Computed properties of CdHg4S2Se3 (R3m)

This crystal was built from CdZn4S2Se3 (R3m; itself made from CdZn4Se5 by substitution) by replacing Zn by Mg, then replacing Mg by Hg.

How was it computed?
We optimised the atoms and lattice with plane-wave r2SCAN in our DFT code, keeping the symmetry. We then ran the hybrid HSE06 (VASP) on the result. For comparison we relaxed it with PBEsol (our DFT code).

Computing times, on virtual CPUs of a shared AMD EPYC server
Method | k-points | One run
r2SCAN (our DFT code) | 6×6×6 | 1.8 min on 1 CPU
r2SCAN (VASP) | 6×6×6 | not given
PBEsol (our DFT code) | 6×6×6 | 60 s on 1 CPU
r2SCAN+rVV10 (our DFT code) | 6×6×6 | 74 s on 1 CPU
TASK (VASP) | 6×6×6 | not given
HSE06 (VASP) | 3×3×3 | not given
r2SCAN50 (our DFT code) | 4×4×4 | 3 min on 4 CPUs
One run is the wall time to compute the 10-atom cell from scratch, at fixed geometry with those k-points, plus any analysis of its bands, orbitals and charges, which differs between methods. Semilocal runs correct the energies, forces and stresses of r2SCAN50 (our DFT code) for a coarse k-mesh, and a single run's time leaves them out.

Spin-orbit coupling is left out of the properties listed below, though the crystal holds Hg. The formation energy's elemental references include the S8 molecule.

Where are the atoms?
The crystal is trigonal (R3m). Its primitive cell in extended XYZ format, in Å:
10
Lattice="-4.292 0 0 2.146 -3.717 0 2.146 1.239 17.5364" pbc="T T T"
S 0 0 7.849
S -2.146 -1.239 0.856
Hg 2.146 -1.239 14.036
Hg 0 0 10.412
Hg 0 -2.478 7.07
Hg -2.146 -1.239 3.425
Se 0 -2.478 14.996
Se 2.146 -1.239 11.374
Se 0 -2.478 4.389
Cd 0 0 0.123

What does the calculation predict?
Property | r2SCAN | HSE06 | PBEsol
Band gap (eV) | 0.00 | 0.20 | 0.00
Formation energy (eV/atom) | −0.348 | n/a | −0.279
Volume per atom (Å³) | 27.98 | n/a | 27.28
Bulk modulus (GPa) | n/a | n/a | 55
Shear modulus (GPa) | n/a | n/a | 15

It has no band gap in r2SCAN. r2SCAN50 typically makes a semiconductor's gap 2.2 eV too wide. The hybrid r2SCAN50 in our DFT code disagrees on the band gap, giving 2.44 eV. mBJ in the program VASP has no result, as it failed a test of convergence.

What is known of its stability?
At 0 K, r2SCAN finds no imaginary vibration at the zone centre.